Computed properties of FeMnB2 (I-4m2)

FeMnB2 was derived from FeCoB2 (I-4m2; itself made from FeB by substitution) by replacing Co by Mn.

PBEsol: plane-wave DFT (VASP), gave the structure
MACE-MPA-0: machine-learned potential, relaxed for itself

Computing times, on virtual CPUs of a shared server
Method | k-points | One run
PBEsol (VASP) | 12×12×12 | 3.1 min on 8 CPUs
MACE-MPA-0 | n/a | under 1 s on 1 CPU
One run is the wall time to compute the 8-atom cell from scratch, at fixed geometry with those k-points, plus any analysis of its bands, orbitals and charges, which differs between methods.

The density of states is a broadened average over interpolated bands, and can be 20% or more from the value at the Fermi level itself. The formation energy's elemental references include antiferromagnetic fcc Mn. Bulk FeMnB2 was computed with parallel spins. At its relaxed geometry under PBEsol, one antiparallel start ends about 95 meV per magnetic atom higher, and no other order was tried.

The crystal is tetragonal (I-4m2). Its primitive cell in extended XYZ format, in Å:
8
Lattice="-2.9051 0 0 0 0 -2.9051 -1.4526 -7.5044 1.4526" pbc="T T T"
B -1.453 -2.394 -1.453
B -1.453 -6.162 0
B -1.453 -1.342 0
B -2.905 -5.11 0
Fe -2.905 -6.705 -1.453
Fe -2.905 -0.8 -1.453
Mn -2.905 -2.941 0
Mn -1.453 -4.563 -1.453

At 0 K, MACE-MPA-0 finds no imaginary vibration in a supercell of 32 atoms.

Property | PBEsol | MACE-MPA-0
Formation energy (eV/atom) | −0.498 | −0.462
Spin moment per atom (μB) | 0.73 | n/a
Volume per atom (Å³) | 7.92 | 7.74
Bulk modulus (GPa) | n/a | 251
Density of states at E_F (states/eV per atom) | 0.72 | n/a

It has no band gap in PBEsol, and the states at the Fermi level are mainly Mn d and Fe d.

A sample of this composition has been made, with a cell that fits Pnma (Fries, 2017).